Computed properties of GaTaS2Se2 (P2/m)

GaTaS2Se2 was derived from GaVS2Se2 (P2/m; itself made from SnSe2 by substitution) by replacing V by Ta.

How was it computed?
The geometry is from PBE+D3(BJ) (VASP, 500 eV cutoff) under symmetry constraints. Single-point runs followed with r2SCAN+rVV10 (VASP).

Computing times, on virtual CPUs of a shared server
Method | k-points | One run
PBE+D3(BJ) (VASP) | 7×12×7 | 4.4 min on 1 CPU
r2SCAN+rVV10 (VASP) | 7×12×7 | 5.1 min on 4 CPUs
One run is the wall time to compute the 6-atom cell from scratch, at fixed geometry with those k-points, plus any analysis of its bands, orbitals and charges, which differs between methods.

A machine-learned potential finds that this structure, once disturbed, distorts and gains at least 9 meV per atom. The density of states is a broadened average over interpolated bands, and can be 20% or more from the value at the Fermi level itself. The formation energy's elemental references include the S8 molecule.

Where are the atoms?
The crystal is monoclinic (P2/m). Its primitive cell in extended XYZ format, in Å:
6
Lattice="0 5.7661 -0.1252 3.4819 0 0 0 0.1123 -6.3847" pbc="T T T"
S 0 4.406 -4.291
S 0 1.472 -2.219
Ta 1.741 0.056 -3.192
Ga 0 0 0
Se 1.741 1.581 -5.313
Se 1.741 4.297 -1.197

What does the calculation predict?
Method | Formation energy (eV/atom) | Volume per atom (Å³) | Density of states at E_F (states/eV per atom)
PBE+D3(BJ) | −0.680 | 21.36 | 0.20
r2SCAN+rVV10 | n/a | n/a | 0.12

It has no band gap in PBE+D3(BJ), and the states at the Fermi level are mainly Se p and Ta d.